Relaxed structures: MgZrRuRh

Films of MgZrRuRh with (110) faces were cut to different thicknesses. Each has the bulk's composition, and bare surfaces. The in-plane lattice was held at the bulk's, and all atoms relaxed.

The (110) surface of MgZrRuRh (F-43m), 4.5 Å film, relaxed in r2SCAN:
8
Lattice="6.3571 0 0 0 4.4951 0 0 0 15.2334" pbc="T T F"
Mg 3.182 2.248 6.268
Zr 6.341 2.248 6.551
Rh 1.619 0 6.661
Ru 4.752 0 6.69
Ru 1.573 2.248 8.544
Rh 4.797 2.248 8.572
Zr 3.162 0 8.683
Mg 0.003 0 8.966

The (110) surface of MgZrRuRh (F-43m), 4.5 Å film, relaxed in PBEsol:
8
Lattice="6.3177 0 0 0 4.4673 0 0 0 15.2334" pbc="T T F"
Mg 3.162 2.234 6.231
Zr 6.305 2.234 6.541
Rh 1.592 0 6.686
Ru 4.735 0 6.717
Ru 1.576 2.234 8.516
Rh 4.751 2.234 8.547
Zr 3.146 0 8.692
Mg 0.003 0 9.002

The (110) surface of MgZrRuRh (F-43m), 6.7 Å film, relaxed in r2SCAN:
12
Lattice="6.3571 0 0 0 4.4951 0 0 0 17.4667" pbc="T T F"
Mg 3.17 2.248 6.294
Rh 1.608 0 6.62
Ru 4.759 0 6.575
Zr 6.35 2.248 6.593
Zr 3.198 0 8.733
Mg 6.353 0 8.733
Ru 1.573 2.248 8.733
Rh 4.781 2.248 8.733
Rh 1.608 0 10.847
Ru 4.759 0 10.891
Zr 6.35 2.248 10.873
Mg 3.17 2.248 11.173

The (110) surface of MgZrRuRh (F-43m), 6.7 Å film, relaxed in PBEsol:
12
Lattice="6.3177 0 0 0 4.4673 0 0 0 17.4667" pbc="T T F"
Mg 3.149 2.234 6.275
Rh 1.591 0 6.634
Ru 4.738 0 6.593
Zr 6.309 2.234 6.605
Zr 3.177 0 8.733
Mg 6.315 0 8.733
Ru 1.572 2.234 8.733
Rh 4.744 2.234 8.733
Rh 1.591 0 10.833
Ru 4.738 0 10.874
Zr 6.309 2.234 10.862
Mg 3.149 2.234 11.192

The (110) surface of MgZrRuRh (F-43m), 8.9 Å film, relaxed in r2SCAN:
16
Lattice="6.3571 0 0 0 4.4951 0 0 0 19.7001" pbc="T T F"
Mg 3.171 2.248 6.311
Rh 1.605 0 6.606
Ru 4.766 0 6.578
Zr 6.344 2.248 6.595
Zr 3.193 0 8.702
Ru 1.575 2.248 8.691
Rh 4.776 2.248 8.719
Mg 6.355 0 8.763
Mg 3.177 2.248 10.937
Rh 1.597 0 10.981
Ru 4.754 0 11.009
Zr 0.014 2.248 10.998
Zr 3.165 0 13.105
Ru 1.588 2.248 13.122
Rh 4.784 2.248 13.094
Mg 6.35 0 13.389

The (110) surface of MgZrRuRh (F-43m), 8.9 Å film, relaxed in PBEsol:
16
Lattice="6.3177 0 0 0 4.4673 0 0 0 19.7001" pbc="T T F"
Mg 3.151 2.234 6.297
Rh 1.575 0 6.633
Ru 4.754 0 6.608
Zr 6.304 2.234 6.606
Zr 3.173 0 8.709
Ru 1.57 2.234 8.693
Rh 4.746 2.234 8.721
Mg 6.317 0 8.78
Mg 3.158 2.234 10.92
Rh 1.587 0 10.979
Ru 4.729 0 11.007
Zr 0.014 2.234 10.991
Zr 3.145 0 13.094
Ru 1.595 2.234 13.093
Rh 4.734 2.234 13.068
Mg 6.31 0 13.404
